Computed properties of Sr4Mg4Ga3Sn (Pm)

This crystal was modelled from SrMgSn (Pnma) by replacing 75% of the Sn by Ga in an ordered pattern.

VASP relaxed the cell in r2SCAN, with PBE PAW potentials (Mg, Ga_d, Sr_sv, Sn_d), a 450 eV cutoff, Gaussian smearing of 0.1 eV. That geometry also served for the hybrid HSE06 (VASP). A copy was also relaxed with PBEsol (Quantum ESPRESSO) and the machine-learned potential PET-OMat-S.

Computing times, on virtual CPUs of a shared Intel Xeon server
Method | k-points | One run
r2SCAN (VASP) | 4×7×4 | not given
r2SCAN (GPAW) | 4×7×4 | 12 min on 8 CPUs
PBEsol (Quantum ESPRESSO) | 4×7×4 | not given
SCAN+rVV10 (VASP) | 4×7×4 | not given
LAK (VASP) | 4×7×4 | not given
HSE06 (VASP) | 4×6×4 | not given
PET-OMat-S | n/a | under 1 s on 1 CPU
One run is the wall time to compute the 12-atom cell from scratch, at fixed geometry with those k-points, plus any analysis of its bands, orbitals and charges, which differs between methods. HSE06 (VASP) takes its exact exchange from every second k-point along each axis.

HSE06 tends to make a metal's bands too wide and its moments too large, so a GGA is often nearer to measurement. The density of states is a broadened average over interpolated bands, and can be 20% or more from the value at the Fermi level itself.

Property | r2SCAN | HSE06 | PBEsol | PET-OMat-S
Formation energy (eV/atom) | −0.430 | n/a | −0.389 | −0.372
Volume per atom (Å³) | 27.84 | n/a | 27.11 | 28.47
Bulk modulus (GPa) | n/a | n/a | n/a | 32
Density of states within 0.4 eV of E_F (states/eV per atom) | 0.57 | 0.46 | 0.61 | n/a

It has no band gap in r2SCAN, and the states at the Fermi level are mainly Ga p and Sr d. It has none in HSE06 either.

At 0 K, PET-OMat-S finds no imaginary vibration in a supercell of 24 atoms. Its r2SCAN energy of mixing from SrMgSn and SrMgGa in the Pnma structure is +7 meV/atom.

The crystal is monoclinic (Pm). Its primitive cell in POSCAR format:
Sr4Mg4Ga3Sn
1.0
8.0397 0 0.042
0 4.7854 0
0.046 0 8.6846
Mg Sr Ga Sn
4 4 3 1
Direct
0.648 0.25 0.0639
0.3532 0.75 0.941
0.8435 0.75 0.5668
0.1481 0.25 0.4263
0.5151 0.25 0.6864
0.4944 0.75 0.3086
0.9885 0.75 0.1864
0.0077 0.25 0.8189
0.7899 0.25 0.3885
0.7093 0.75 0.895
0.2873 0.25 0.1089
0.215 0.75 0.6093